Crystal record: MnNiSeS3 (Cm)

MnNiSeS3 was built from MnNiS4 (C2/m) by replacing 25% of the S by Se in an ordered pattern.

rev-vdW-DF2: plane-wave DFT (VASP), gave the structure
HSE06: hybrid DFT (VASP), at the rev-vdW-DF2 geometry

Computing times, on virtual CPUs of a shared Intel Xeon server
Method | k-points | One run
rev-vdW-DF2 (VASP) | 11×7×11 | not given
HSE06 (VASP) | 6×4×6 | not given
PBEsol+DMFT (w2dynamics) | 10×6×10 | 13 min on 8 CPUs
One run is the wall time to compute the 6-atom cell from scratch, at fixed geometry with those k-points, plus any analysis of its bands, orbitals and charges, which differs between methods. DMFT's k-points and times are for primitive cells, which can have fewer atoms, and one run covers its bands and all the iterations of its loop.

The formation energy's elemental references include antiferromagnetic fcc Mn and the S8 molecule. The density of states is a broadened average over interpolated bands, and can be 20% or more from the value at the Fermi level itself. The spins were started parallel, and another order may lie lower.

The crystal is monoclinic (Cm). Its primitive cell in POSCAR format:
MnNiSeS3
1.0
0 3.379 0
-2.5278 0 5.3382
5.9197 -1.6895 -0.661
Se S Mn Ni
1 3 1 1
Direct
0.1323 0.4705 0.2646
0.8725 0.5353 0.7449
0.3856 0.0453 0.7712
0.6174 0.9542 0.2348
0.493 0.5028 0.986
0.9993 0.992 0.9986

Its rev-vdW-DF2 energy of mixing from MnNiS4 and MnNiSe4 in the C2/m structure is +5 meV/atom.

Property | Method and value
Formation energy (eV/atom) | rev-vdW-DF2 gives −0.482
Spin moment per atom (μB) | rev-vdW-DF2 gives 0.39, HSE06 gives 0.45
Volume per atom (Å³) | rev-vdW-DF2 gives 16.86
Density of states within 0.4 eV of E_F (states/eV per atom) | rev-vdW-DF2 gives 0.49

It has no band gap in rev-vdW-DF2, and the states at the Fermi level are mainly Mn d, S p and Ni d. Dynamical mean-field theory (PBEsol+DMFT in w2dynamics; U = 6 eV and J = 0.76 eV on Mn d; U = 8.5 eV and J = 0.93 eV on Ni d; a static U of 3 eV on S p and 3 eV on Se p) describes the paramagnet at 600 K. Such results depend on U and J, and some true Mott insulators stay metals. The paramagnet is a bad metal, in which d electrons of Mn scatter too strongly to form quasiparticles, so it has no mass enhancement. It has unscreened d moments of up to 2.7 μB.